Crystal record: BiSbSeTe2 (Pm)

The starting structure is that of Sb2Te3 (R-3m), with 1/2 of the Sb replaced by Bi and 1/3 of the Te replaced by Se in one ordered arrangement.

How was it computed?
Structure relaxed by PBE+D3(BJ) in the program GPAW. Also run on that structure: the hybrid HSE06 (VASP). Relaxed separately: the machine-learned potential PET-OMat-S+D3(BJ).

Computing times, on virtual CPUs of a shared server
Method | k-points | One run
PBE+D3(BJ) (GPAW) | 4×6×3 | 2.8 min on 6 CPUs
HSE06 (VASP) | 2×4×2 | not given
PET-OMat-S+D3(BJ) | n/a | under 1 s on 1 CPU
One run is the wall time to compute the 10-atom cell from scratch, at fixed geometry with those k-points, plus any analysis of its bands, orbitals and charges, which differs between methods.

Spin-orbit coupling is left out of the properties listed below, though the crystal holds Bi, Sb and Te.

Where are the atoms?
data_BiSbSeTe2
_symmetry_space_group_name_H-M 'Pm'
_symmetry_Int_Tables_number 6
_cell_length_a 7.338
_cell_length_b 4.235
_cell_length_c 10.168
_cell_angle_alpha 90
_cell_angle_beta 103.96
_cell_angle_gamma 90
loop_
_atom_site_label
_atom_site_fract_x
_atom_site_fract_y
_atom_site_fract_z
Se1 0.7908 0 0.3598
Se2 0.5059 0.5 0.9965
Sb1 0.593 0 0.8026
Sb2 0.8928 0.5 0.2089
Te1 0.2091 0 0.6248
Te2 0.9913 0 0.0107
Te3 0.2873 0.5 0.365
Te4 0.7078 0.5 0.6335
Bi1 0.4102 0 0.1858
Bi2 0.1118 0.5 0.8124

What does the calculation predict?
Property | PBE+D3(BJ) | HSE06 | PET-OMat-S+D3(BJ)
Band gap (eV) | 0.14 | 0.37 | n/a
Formation energy (eV/atom) | −0.218 | n/a | −0.227
Volume per atom (Å³) | 30.67 | n/a | 31.12
Bulk modulus (GPa) | n/a | n/a | 34

The PBE+D3(BJ) gap is so narrow that the bands may be crossed or inverted.

What is known of its stability?
At 0 K, PET-OMat-S+D3(BJ) finds no imaginary vibration in a supercell of 80 atoms.